TiTe4 (P4/mcc)

The starting structure is a calculated one, made by putting other elements into a structure from the Materials Project or the Crystallography Open Database and relaxing it with the learned potential PET-OMat.

How was it computed?
Structure relaxed by r2SCAN in the program VASP. Relaxed separately: PBEsol (VASP).

Computing times, on virtual CPUs of a shared AMD EPYC server
Method | k-points | One run
r2SCAN (VASP) | 5×5×5 | 4.8 min on 1 CPU
PBEsol (VASP) | 5×5×5 | 2.4 min on 1 CPU
LAK (VASP) | 5×5×5 | 7.3 min on 4 CPUs
HSE06 (VASP) | 6×6×6 | 26 min on 16 CPUs
HSEsol (VASP) | 6×6×6 | 28 min on 16 CPUs
One run is the wall time to compute the 10-atom cell from scratch, at fixed geometry with those k-points, plus any analysis of its bands, orbitals and charges, which differs between methods. HSE06 (VASP) takes its exact exchange from every second k-point along each axis. HSEsol (VASP) takes its exact exchange from every second k-point along each axis.

The thermal expansion is from quasi-harmonic theory to first order, for the perfect crystal. Against 74 measured crystals, r2SCAN's mean coefficient was typically 10% off, and one time in ten 30% or more. PBEsol's was no worse, at 9% and 21%. The phonons were computed in supercells, with k-meshes of their own and a smearing of 0.3 eV. The learned potential's expansion is only a rough guide: typically 10% off PBEsol's, and at times a third or more. A metal's electrons add a small part, which the learned potential leaves out. The heat capacity is that of harmonic phonons and any free electrons at the static lattice, with the work of expansion. Against 65 measured crystals, the heat capacity in r2SCAN or PBEsol was typically 1.5% off, and one time in ten 5% or more.

Where are the atoms?
The crystal is tetragonal (P4/mcc). Its primitive cell in fractional coordinates:
a, b, c = 6.524, 6.524, 7.111 Å; α, β, γ = 90°, 90°, 90°
Ti 0 0 0.25
Ti 0 0 0.75
Te 0.1371 0.3222 0
Te 0.8629 0.6778 0
Te 0.6778 0.1371 0
Te 0.3222 0.8629 0
Te 0.1371 0.6778 0.5
Te 0.8629 0.3222 0.5
Te 0.6778 0.8629 0.5
Te 0.3222 0.1371 0.5

What does the calculation predict?
Formation energy (eV/atom): r2SCAN gives −0.471, PBEsol gives −0.450
Volume per atom (Å³): r2SCAN gives 30.27, PBEsol gives 27.68
Mean linear thermal expansion coefficient at 300 K (10⁻⁶/K): r2SCAN gives 15.3, PBEsol gives 13.6
Heat capacity at constant pressure at 300 K (J/(K·mol of atoms)): r2SCAN gives 24.7, PBEsol gives 24.5

It has no band gap in r2SCAN, and the states at the Fermi level are mainly Ti d and Te p. It has none in HSE06 or HSEsol either.

What is known of its stability?
At 0 K, r2SCAN finds no imaginary vibration at the zone centre.